Relaxed structures: ZrSi

Films of ZrSi with (100) faces were cut to different thicknesses. Each has the bulk's composition, and bare surfaces. The in-plane lattice was held at the bulk's, and all atoms relaxed.

ZrSi (Cmcm), relaxed in r2SCAN+D3(BJ)-ATM:
{"group": "Cmcm", "cell": {"a": 3.759, "b": 9.915, "c": 3.744}, "sites": [["Si", "4c", 0, 0.4219, 0.75], ["Zr", "4c", 0, 0.1453, 0.75]]}

The (100) surface of ZrSi (Cmcm), 5.6 Å film, relaxed in r2SCAN:
12
Lattice="3.7556 0 0 0 9.9454 0 0 0 16.7361" pbc="T T F"
Si 0.939 0.766 6.38
Si 2.817 9.179 6.38
Zr 0.939 3.539 6.594
Zr 2.817 6.406 6.594
Zr 2.817 1.455 8.368
Si 2.817 4.191 8.368
Si 0.939 5.754 8.368
Zr 0.939 8.49 8.368
Zr 0.939 3.539 10.142
Zr 2.817 6.406 10.142
Si 0.939 0.766 10.356
Si 2.817 9.179 10.356

The (100) surface of ZrSi (Cmcm), 5.6 Å film, relaxed in PBEsol:
12
Lattice="3.7373 0 0 0 9.8796 0 0 0 16.7361" pbc="T T F"
Si 0.934 0.773 6.405
Si 2.803 9.107 6.405
Zr 0.934 3.516 6.61
Zr 2.803 6.364 6.61
Zr 2.803 1.447 8.368
Si 2.803 4.158 8.368
Si 0.934 5.721 8.368
Zr 0.934 8.433 8.368
Zr 0.934 3.516 10.126
Zr 2.803 6.364 10.126
Si 0.934 0.773 10.331
Si 2.803 9.107 10.331

The (100) surface of ZrSi (Cmcm), 5.6 Å film, relaxed in r2SCAN+D3(BJ)-ATM:
12
Lattice="3.7437 0 0 0 9.9152 0 0 0 16.7361" pbc="T T F"
Si 0.936 0.765 6.38
Si 2.808 9.15 6.38
Zr 0.936 3.53 6.591
Zr 2.808 6.385 6.591
Zr 2.808 1.449 8.368
Si 2.808 4.177 8.368
Si 0.936 5.738 8.368
Zr 0.936 8.467 8.368
Zr 0.936 3.53 10.145
Zr 2.808 6.385 10.145
Si 0.936 0.765 10.356
Si 2.808 9.15 10.356

The (100) surface of ZrSi (Cmcm), 7.5 Å film, relaxed in r2SCAN:
16
Lattice="3.7556 0 0 0 9.9454 0 0 0 18.6042" pbc="T T F"
Si 0.939 0.757 6.302
Si 2.817 9.189 6.302
Zr 0.939 3.548 6.619
Zr 2.817 6.397 6.619
Zr 2.817 1.43 8.334
Zr 0.939 8.515 8.334
Si 2.817 4.191 8.402
Si 0.939 5.754 8.402
Si 0.939 0.781 10.202
Si 2.817 9.164 10.202
Zr 0.939 3.543 10.271
Zr 2.817 6.403 10.271
Zr 2.817 1.425 11.985
Zr 0.939 8.521 11.985
Si 2.817 4.216 12.302
Si 0.939 5.73 12.302

The (100) surface of ZrSi (Cmcm), 7.5 Å film, relaxed in PBEsol:
16
Lattice="3.7373 0 0 0 9.8796 0 0 0 18.6042" pbc="T T F"
Si 0.934 0.766 6.329
Si 2.803 9.114 6.329
Zr 0.934 3.531 6.65
Zr 2.803 6.348 6.65
Zr 2.803 1.42 8.329
Zr 0.934 8.459 8.329
Si 2.803 4.156 8.422
Si 0.934 5.724 8.422
Si 0.934 0.784 10.182
Si 2.803 9.096 10.182
Zr 0.934 3.519 10.276
Zr 2.803 6.36 10.276
Zr 2.803 1.408 11.955
Zr 0.934 8.471 11.955
Si 2.803 4.174 12.275
Si 0.934 5.706 12.275

The (100) surface of ZrSi (Cmcm), 7.5 Å film, relaxed in r2SCAN+D3(BJ)-ATM:
16
Lattice="3.7437 0 0 0 9.9152 0 0 0 18.6042" pbc="T T F"
Si 0.936 0.756 6.307
Si 2.808 9.159 6.307
Zr 0.936 3.538 6.62
Zr 2.808 6.377 6.62
Zr 2.808 1.427 8.335
Zr 0.936 8.489 8.335
Si 2.808 4.179 8.405
Si 0.936 5.737 8.405
Si 0.936 0.779 10.199
Si 2.808 9.136 10.199
Zr 0.936 3.531 10.27
Zr 2.808 6.384 10.27
Zr 2.808 1.419 11.984
Zr 0.936 8.496 11.984
Si 2.808 4.202 12.297
Si 0.936 5.713 12.297

The (100) surface of ZrSi (Cmcm), 9.3 Å film, relaxed in r2SCAN:
20
Lattice="3.7556 0 0 0 9.9454 0 0 0 20.4723" pbc="T T F"
Si 0.939 0.762 6.332
Si 2.817 9.183 6.332
Zr 0.939 3.537 6.569
Zr 2.817 6.409 6.569
Si 2.817 4.194 8.349
Si 0.939 5.752 8.349
Zr 2.817 1.438 8.35
Zr 0.939 8.508 8.35
Si 0.939 0.771 10.236
Zr 0.939 3.542 10.236
Zr 2.817 6.403 10.236
Si 2.817 9.174 10.236
Zr 2.817 1.438 12.122
Si 2.817 4.194 12.123
Si 0.939 5.752 12.123
Zr 0.939 8.508 12.122
Zr 0.939 3.537 13.903
Zr 2.817 6.409 13.903
Si 0.939 0.762 14.14
Si 2.817 9.183 14.14

The (100) surface of ZrSi (Cmcm), 9.3 Å film, relaxed in PBEsol:
20
Lattice="3.7373 0 0 0 9.8796 0 0 0 20.4723" pbc="T T F"
Si 0.934 0.77 6.373
Si 2.803 9.11 6.373
Zr 0.934 3.515 6.606
Zr 2.803 6.365 6.606
Zr 2.803 1.427 8.363
Si 2.803 4.16 8.371
Si 0.934 5.72 8.371
Zr 0.934 8.453 8.363
Si 0.934 0.773 10.236
Zr 0.934 3.516 10.236
Zr 2.803 6.364 10.236
Si 2.803 9.106 10.236
Zr 2.803 1.427 12.109
Si 2.803 4.16 12.101
Si 0.934 5.72 12.101
Zr 0.934 8.453 12.109
Zr 0.934 3.515 13.867
Zr 2.803 6.365 13.867
Si 0.934 0.77 14.099
Si 2.803 9.11 14.099

The (100) surface of ZrSi (Cmcm), 9.3 Å film, relaxed in r2SCAN+D3(BJ)-ATM:
20
Lattice="3.7437 0 0 0 9.9152 0 0 0 20.4723" pbc="T T F"
Si 0.936 0.761 6.34
Si 2.808 9.155 6.34
Zr 0.936 3.528 6.573
Zr 2.808 6.387 6.573
Zr 2.808 1.433 8.356
Si 2.808 4.182 8.356
Si 0.936 5.734 8.356
Zr 0.936 8.482 8.356
Si 0.936 0.768 10.236
Zr 0.936 3.529 10.236
Zr 2.808 6.386 10.236
Si 2.808 9.147 10.236
Zr 2.808 1.433 12.117
Si 2.808 4.182 12.116
Si 0.936 5.734 12.116
Zr 0.936 8.482 12.117
Zr 0.936 3.528 13.899
Zr 2.808 6.387 13.899
Si 0.936 0.761 14.132
Si 2.808 9.155 14.132

The (100) surface of ZrSi (Cmcm), 11.2 Å film, relaxed in r2SCAN:
24
Lattice="3.7556 0 0 0 9.9454 0 0 0 22.3404" pbc="T T F"
Si 0.939 0.762 6.311
Si 2.817 9.184 6.311
Zr 0.939 3.54 6.581
Zr 2.817 6.405 6.581
Zr 2.817 1.441 8.326
Zr 0.939 8.505 8.326
Si 2.817 4.19 8.358
Si 0.939 5.755 8.358
Si 0.939 0.772 10.197
Zr 0.939 3.54 10.241
Zr 2.817 6.405 10.241
Si 2.817 9.173 10.197
Zr 2.817 1.433 12.1
Si 2.817 4.2 12.143
Si 0.939 5.745 12.143
Zr 0.939 8.513 12.1
Si 0.939 0.782 13.982
Zr 0.939 3.532 14.014
Zr 2.817 6.413 14.014
Si 2.817 9.163 13.982
Zr 2.817 1.432 15.759
Zr 0.939 8.513 15.759
Si 2.817 4.211 16.03
Si 0.939 5.734 16.03

The (100) surface of ZrSi (Cmcm), 11.2 Å film, relaxed in PBEsol:
24
Lattice="3.7373 0 0 0 9.8796 0 0 0 22.3404" pbc="T T F"
Si 0.934 0.769 6.356
Si 2.803 9.11 6.356
Zr 0.934 3.52 6.629
Zr 2.803 6.36 6.629
Zr 2.803 1.43 8.344
Zr 0.934 8.45 8.344
Si 2.803 4.156 8.393
Si 0.934 5.724 8.393
Si 0.934 0.775 10.202
Si 2.803 9.104 10.202
Zr 0.934 3.515 10.256
Zr 2.803 6.364 10.256
Zr 2.803 1.425 12.084
Si 2.803 4.164 12.139
Si 0.934 5.715 12.139
Zr 0.934 8.455 12.084
Si 0.934 0.784 13.947
Si 2.803 9.096 13.947
Zr 0.934 3.51 13.997
Zr 2.803 6.37 13.997
Zr 2.803 1.42 15.712
Zr 0.934 8.459 15.712
Si 2.803 4.171 15.985
Si 0.934 5.709 15.985

The (100) surface of ZrSi (Cmcm), 11.2 Å film, relaxed in r2SCAN+D3(BJ)-ATM:
24
Lattice="3.7437 0 0 0 9.9152 0 0 0 22.3404" pbc="T T F"
Si 0.936 0.76 6.322
Si 2.808 9.155 6.322
Zr 0.936 3.531 6.589
Zr 2.808 6.384 6.589
Zr 2.808 1.436 8.336
Zr 0.936 8.479 8.336
Si 2.808 4.178 8.368
Si 0.936 5.737 8.368
Si 0.936 0.769 10.201
Zr 0.936 3.528 10.245
Zr 2.808 6.388 10.245
Si 2.808 9.146 10.201
Zr 2.808 1.43 12.095
Si 2.808 4.189 12.139
Si 0.936 5.727 12.139
Zr 0.936 8.485 12.095
Si 0.936 0.78 13.972
Zr 0.936 3.522 14.005
Zr 2.808 6.394 14.005
Si 2.808 9.135 13.972
Zr 2.808 1.426 15.752
Zr 0.936 8.489 15.752
Si 2.808 4.198 16.018
Si 0.936 5.718 16.018
